Relaxed structures: Cs2Na2SeTe

In Cs2Na2SeTe, every Cs atom was replaced by K or Rb. Each began in the structure of Cs2Na2SeTe, and the atoms and the lattice relaxed within its symmetry.

Cs2Na2SeTe (P4mm), relaxed in HSE06 (VASP):
{"group": "P4mm", "cell": {"a": 5.157, "c": 8.406}, "sites": [["Cs", "1a", 0, 0, 0.9993], ["Cs", "1b", 0.5, 0.5, 0.3067], ["Na", "2c", 0, 0.5, 0.6733], ["Se", "1b", 0.5, 0.5, 0.8583], ["Te", "1a", 0, 0, 0.462]]}

Cs2Na2SeTe (P4mm), relaxed in PBEsol (Quantum ESPRESSO):
{"group": "P4mm", "cell": {"a": 5.071, "c": 8.314}, "sites": [["Cs", "1a", 0, 0, 0.0012], ["Cs", "1b", 0.5, 0.5, 0.3036], ["Na", "2c", 0, 0.5, 0.6737], ["Se", "1b", 0.5, 0.5, 0.8626], ["Te", "1a", 0, 0, 0.4582]]}

Cs2Na2SeTe (P4mm), relaxed in WC (ABINIT):
{"group": "P4mm", "cell": {"a": 5.082, "c": 8.341}, "sites": [["Cs", "1a", 0, 0, 0.0012], ["Cs", "1b", 0.5, 0.5, 0.3037], ["Na", "2c", 0, 0.5, 0.6737], ["Se", "1b", 0.5, 0.5, 0.8629], ["Te", "1a", 0, 0, 0.4577]]}

Cs2Na2SeTe (P4mm), relaxed in SCAN (GPAW):
{"group": "P4mm", "cell": {"a": 5.134, "c": 8.376}, "sites": [["Cs", "1a", 0, 0, 0.0006], ["Cs", "1b", 0.5, 0.5, 0.3034], ["Na", "2c", 0, 0.5, 0.6739], ["Se", "1b", 0.5, 0.5, 0.8581], ["Te", "1a", 0, 0, 0.463]]}

Cs2Na2SeTe (P4mm), relaxed in MS-PBEl (VASP):
{"group": "P4mm", "cell": {"a": 5.211, "c": 8.614}, "sites": [["Cs", "1a", 0, 0, 0.9993], ["Cs", "1b", 0.5, 0.5, 0.3076], ["Na", "2c", 0, 0.5, 0.6731], ["Se", "1b", 0.5, 0.5, 0.8564], ["Te", "1a", 0, 0, 0.4636]]}

Cs2Na2SeTe (P4mm), relaxed in r2SCAN0 (VASP):
{"group": "P4mm", "cell": {"a": 5.143, "c": 8.345}, "sites": [["Cs", "1a", 0, 0, 0.0003], ["Cs", "1b", 0.5, 0.5, 0.3056], ["Na", "2c", 0, 0.5, 0.673], ["Se", "1b", 0.5, 0.5, 0.857], ["Te", "1a", 0, 0, 0.4641]]}

K2Na2SeTe (P4mm), relaxed in WC (ABINIT):
{"group": "P4mm", "cell": {"a": 4.852, "c": 8.019}, "sites": [["K", "1a", 0, 0, 0.0064], ["K", "1b", 0.5, 0.5, 0.2991], ["Na", "2c", 0, 0.5, 0.6743], ["Se", "1b", 0.5, 0.5, 0.8837], ["Te", "1a", 0, 0, 0.4351]]}

K2Na2SeTe (P4mm), relaxed in SCAN (GPAW):
{"group": "P4mm", "cell": {"a": 4.859, "c": 7.984}, "sites": [["K", "1a", 0, 0, 0.0048], ["K", "1b", 0.5, 0.5, 0.2993], ["Na", "2c", 0, 0.5, 0.6746], ["Se", "1b", 0.5, 0.5, 0.8828], ["Te", "1a", 0, 0, 0.437]]}

K2Na2SeTe (P4mm), relaxed in MS-PBEl (VASP):
{"group": "P4mm", "cell": {"a": 4.965, "c": 8.128}, "sites": [["K", "1a", 0, 0, 0.0059], ["K", "1b", 0.5, 0.5, 0.3018], ["Na", "2c", 0, 0.5, 0.6729], ["Se", "1b", 0.5, 0.5, 0.8797], ["Te", "1a", 0, 0, 0.4397]]}

K2Na2SeTe (P4mm), relaxed in r2SCAN0 (VASP):
{"group": "P4mm", "cell": {"a": 4.862, "c": 7.994}, "sites": [["K", "1a", 0, 0, 0.0043], ["K", "1b", 0.5, 0.5, 0.2999], ["Na", "2c", 0, 0.5, 0.6748], ["Se", "1b", 0.5, 0.5, 0.881], ["Te", "1a", 0, 0, 0.4381]]}

K2Na2SeTe (P4mm), relaxed in LDA (SIESTA):
{"group": "P4mm", "cell": {"a": 4.739, "c": 7.859}, "sites": [["K", "1a", 0, 0, 0.0044], ["K", "1b", 0.5, 0.5, 0.2999], ["Na", "2c", 0, 0.5, 0.6743], ["Se", "1b", 0.5, 0.5, 0.8865], ["Te", "1a", 0, 0, 0.4336]]}

Rb2Na2SeTe (P4mm), relaxed in HSE06 (VASP):
{"group": "P4mm", "cell": {"a": 5.028, "c": 8.167}, "sites": [["Na", "2c", 0, 0.5, 0.674], ["Rb", "1a", 0, 0, 0.0009], ["Rb", "1b", 0.5, 0.5, 0.3048], ["Se", "1b", 0.5, 0.5, 0.8706], ["Te", "1a", 0, 0, 0.4488]]}

Rb2Na2SeTe (P4mm), relaxed in WC (ABINIT):
{"group": "P4mm", "cell": {"a": 4.972, "c": 8.142}, "sites": [["Na", "2c", 0, 0.5, 0.6741], ["Rb", "1a", 0, 0, 0.0024], ["Rb", "1b", 0.5, 0.5, 0.3031], ["Se", "1b", 0.5, 0.5, 0.8737], ["Te", "1a", 0, 0, 0.4457]]}

Rb2Na2SeTe (P4mm), relaxed in SCAN (GPAW):
{"group": "P4mm", "cell": {"a": 5.009, "c": 8.124}, "sites": [["Na", "2c", 0, 0.5, 0.6743], ["Rb", "1a", 0, 0, 0.0005], ["Rb", "1b", 0.5, 0.5, 0.3039], ["Se", "1b", 0.5, 0.5, 0.8708], ["Te", "1a", 0, 0, 0.4492]]}

Rb2Na2SeTe (P4mm), relaxed in MS-PBEl (VASP):
{"group": "P4mm", "cell": {"a": 5.083, "c": 8.32}, "sites": [["Na", "2c", 0, 0.5, 0.6762], ["Rb", "1a", 0, 0, 0.9998], ["Rb", "1b", 0.5, 0.5, 0.3029], ["Se", "1b", 0.5, 0.5, 0.8682], ["Te", "1a", 0, 0, 0.4497]]}

Rb2Na2SeTe (P4mm), relaxed in r2SCAN0 (VASP):
{"group": "P4mm", "cell": {"a": 5.003, "c": 8.111}, "sites": [["Na", "2c", 0, 0.5, 0.6747], ["Rb", "1a", 0, 0, 0], ["Rb", "1b", 0.5, 0.5, 0.304], ["Se", "1b", 0.5, 0.5, 0.8699], ["Te", "1a", 0, 0, 0.4497]]}

Rb2Na2SeTe (P4mm), relaxed in LDA (SIESTA):
{"group": "P4mm", "cell": {"a": 4.867, "c": 7.987}, "sites": [["Na", "2c", 0, 0.5, 0.674], ["Rb", "1a", 0, 0, 0.0008], ["Rb", "1b", 0.5, 0.5, 0.3032], ["Se", "1b", 0.5, 0.5, 0.8756], ["Te", "1a", 0, 0, 0.4454]]}

Rb2Na2SeTe (P4mm), held on the lattice of Cs2Na2SeTe, relaxed in HSE06 (VASP):
{"group": "P4mm", "cell": {"a": 5.157, "c": 8.405}, "sites": [["Na", "2c", 0, 0.5, 0.6732], ["Rb", "1a", 0, 0, 0.0003], ["Rb", "1b", 0.5, 0.5, 0.3086], ["Se", "1b", 0.5, 0.5, 0.8661], ["Te", "1a", 0, 0, 0.4517]]}

Rb2Na2SeTe (P4mm), held on the lattice of Cs2Na2SeTe, relaxed in WC (ABINIT):
{"group": "P4mm", "cell": {"a": 5.082, "c": 8.339}, "sites": [["Na", "2c", 0, 0.5, 0.6735], ["Rb", "1a", 0, 0, 0.0023], ["Rb", "1b", 0.5, 0.5, 0.3058], ["Se", "1b", 0.5, 0.5, 0.8701], ["Te", "1a", 0, 0, 0.448]]}

Rb2Na2SeTe (P4mm), held on the lattice of Cs2Na2SeTe, relaxed in SCAN (GPAW):
{"group": "P4mm", "cell": {"a": 5.134, "c": 8.376}, "sites": [["Na", "2c", 0, 0.5, 0.6736], ["Rb", "1a", 0, 0, 0.0002], ["Rb", "1b", 0.5, 0.5, 0.3067], ["Se", "1b", 0.5, 0.5, 0.8669], ["Te", "1a", 0, 0, 0.4519]]}

Rb2Na2SeTe (P4mm), held on the lattice of Cs2Na2SeTe, relaxed in MS-PBEl (VASP):
{"group": "P4mm", "cell": {"a": 5.21, "c": 8.616}, "sites": [["Na", "2c", 0, 0.5, 0.6731], ["Rb", "1a", 0, 0, 0.9997], ["Rb", "1b", 0.5, 0.5, 0.3102], ["Se", "1b", 0.5, 0.5, 0.8636], ["Te", "1a", 0, 0, 0.4533]]}

Rb2Na2SeTe (P4mm), held on the lattice of Cs2Na2SeTe, relaxed in r2SCAN0 (VASP):
{"group": "P4mm", "cell": {"a": 5.141, "c": 8.344}, "sites": [["Na", "2c", 0, 0.5, 0.6728], ["Rb", "1a", 0, 0, 0.0001], ["Rb", "1b", 0.5, 0.5, 0.3087], ["Se", "1b", 0.5, 0.5, 0.8655], ["Te", "1a", 0, 0, 0.453]]}

Rb2Na2SeTe (P4mm), held on the lattice of Cs2Na2SeTe, relaxed in LDA (SIESTA):
{"group": "P4mm", "cell": {"a": 4.977, "c": 8.206}, "sites": [["Na", "2c", 0, 0.5, 0.6734], ["Rb", "1a", 0, 0, 0.0007], ["Rb", "1b", 0.5, 0.5, 0.3051], ["Se", "1b", 0.5, 0.5, 0.8727], ["Te", "1a", 0, 0, 0.4476]]}
